Relaxed structures: MgAu2SiO4

One point defect at a time was put into MgAu2SiO4: Mg vacancy; Au vacancy; Mg-on-Au antisite. The perfect cell has 32 atoms. Its lattice was held, and the atoms relaxed.

MgAu2SiO4 (P-3m1), relaxed in PBE (VASP):
{"group": "P-3m1", "cell": {"a": 2.867, "c": 15.73}, "sites": [["Au", "2d", "1/3", "2/3", 0.2972], ["Mg", "1b", 0, 0, 0.5], ["O", "2d", "1/3", "2/3", 0.0553], ["O", "2d", "1/3", "2/3", 0.4289], ["Si", "1a", 0, 0, 0]]}

A neutral Mg vacancy in MgAu2SiO4 (P-3m1), 32-atom cell, relaxed in PBE (VASP):
{"group": "P-3m1", "cell": {"a": 5.735, "c": 15.73}, "sites": [["Au", "2d", "1/3", "2/3", 0.7011], ["Au", "6i", 0.1674, 0.3349, 0.2968], ["Mg", "3f", 0, 0.5, 0.5], ["O", "2d", "1/3", "2/3", 0.5691], ["O", "2d", "1/3", "2/3", 0.9447], ["O", "6i", 0.1657, 0.3314, 0.4252], ["O", "6i", 0.1666, 0.3332, 0.0553], ["Si", "1a", 0, 0, 0], ["Si", "3e", 0, 0.5, 0]]}

A neutral Au vacancy in MgAu2SiO4 (P-3m1), 32-atom cell, relaxed in PBE (VASP):
{"group": "P3m1", "cell": {"a": 5.735, "c": 15.73}, "sites": [["Au", "1b", "1/3", "2/3", 0.334], ["Au", "3d", 0.3343, 0.1671, 0.3309], ["Au", "3d", 0.5002, 0.0005, 0.7317], ["Mg", "1c", "2/3", "1/3", 0.5326], ["Mg", "3d", 0.1645, 0.329, 0.5351], ["O", "1a", 0, 0, 0.6068], ["O", "1a", 0, 0, 0.8927], ["O", "1b", "1/3", "2/3", 0.0007], ["O", "1b", "1/3", "2/3", 0.4657], ["O", "3d", 0.3323, 0.1661, 0.4626], ["O", "3d", 0.3363, 0.1681, 0.0019], ["O", "3d", 0.5004, 0.0008, 0.8894], ["O", "3d", 0.5009, 0.0018, 0.606], ["Si", "1c", "2/3", "1/3", 0.9479], ["Si", "3d", 0.1656, 0.3313, 0.9471]]}

A neutral Mg-on-Au antisite in MgAu2SiO4 (P-3m1), 32-atom cell, relaxed in PBE (VASP):
32
Lattice="5.7345 0 0 -2.8673 4.9662 0 0 0 15.7303" pbc="T T T"
Si 0.006 0.476 0.166
Si 2.874 0.476 0.169
Si -1.428 2.958 0.167
Si 1.44 2.959 0.166
O 0.006 2.131 1.039
O 2.873 2.131 1.04
O -1.428 4.614 1.042
O 1.439 4.614 1.04
Au -1.439 4.644 4.606
Au 1.436 4.636 4.715
Au 2.857 2.136 4.779
Au -0.002 2.157 4.796
O -1.844 3.762 6.528
O 1.103 3.749 6.641
O -0.339 1.322 6.681
O 2.487 1.368 6.695
Mg -0.385 4.6 7.539
Mg 3.964 2.146 7.777
Mg 2.528 4.62 7.763
Mg 1.067 2.141 7.931
O 1.116 0.452 8.966
O 3.917 0.47 8.95
O 2.552 2.993 9.005
O -0.379 3.064 8.968
Mg -0.345 4.696 10.116
Au 3.788 2.442 10.673
Au 2.481 4.961 10.725
Au 0.978 2.432 11.34
O 1.44 1.302 15.031
O 4.306 1.303 15.031
O 0.005 3.787 15.03
O 2.874 3.787 15.031
